Tetragonal SiRuGe from first principles

This crystal was modelled from TiRuGe (P4/nmm; itself made from PdNiGe by substitution) by replacing Ti by Si.

The DFT code relaxed the cell in PBEsol, with the DFT code's soft PAW datasets, plane waves to 420 eV, Gaussian smearing of 0.1 eV. A copy was also relaxed with the machine-learned potential PET-MAD-S 1.6.

Computing times, on virtual CPUs of a shared Intel Xeon (Granite Rapids) server
Method | k-points | One run
PBEsol | 10×10×7 | 41 s on 1 CPU
r2SCAN | 10×10×7 | 37 s on 1 CPU
PET-MAD-S 1.6 | n/a | under 1 s on 1 CPU
One run is the wall time to compute the 6-atom cell from scratch, at fixed geometry with those k-points, plus any analysis of its bands, orbitals and charges, which differs between methods.

The plasma energy is the unscreened one, from the bands' slopes on the Fermi surface, which was sampled on a fine grid of its own, and not on the k-mesh. It is not the plasmon's energy, which is shifted by transitions between bands. Among metals that have been measured, Drude fits to optical data mostly come within 10% of such values for simple and noble metals. They are up to about 40% lower for transition metals and their compounds, and lower still for strongly correlated ones. The mean over directions is a root mean square. The resistivity is only the part that phonons cause in a perfect, ordered crystal, by the Boltzmann equation with harmonic phonons and no thermal expansion. In tests, half of 39 compounds measured 1.2 to 2 times PBEsol's, in part from their defects. A third measured more, carbides often several times as much, and a few somewhat less. The mean over directions is the inverse of the mean conductivity, and is near a polycrystal's value.

The crystal is tetragonal (P4/nmm). Its primitive cell in fractional coordinates:
a, b, c = 4.095, 4.095, 5.366 Å; α, β, γ = 90°, 90°, 90°
Si 0.5 0 0.7444
Si 0 0.5 0.2556
Ge 0.5 0 0.2993
Ge 0 0.5 0.7007
Ru 0.5 0.5 0
Ru 0 0 0

Property | PBEsol | PET-MAD-S 1.6
Formation energy (eV/atom) | −0.354 | −0.261
Volume per atom (Å³) | 15.00 | 15.13
Resistivity from phonons at 300 K (mean over directions), in μΩ cm | 30.0 | n/a
Drude plasma energy (mean over directions), in eV | 3.43 | n/a

It has no band gap in PBEsol.

At 0 K, PBEsol finds no imaginary vibration in a supercell of 108 atoms.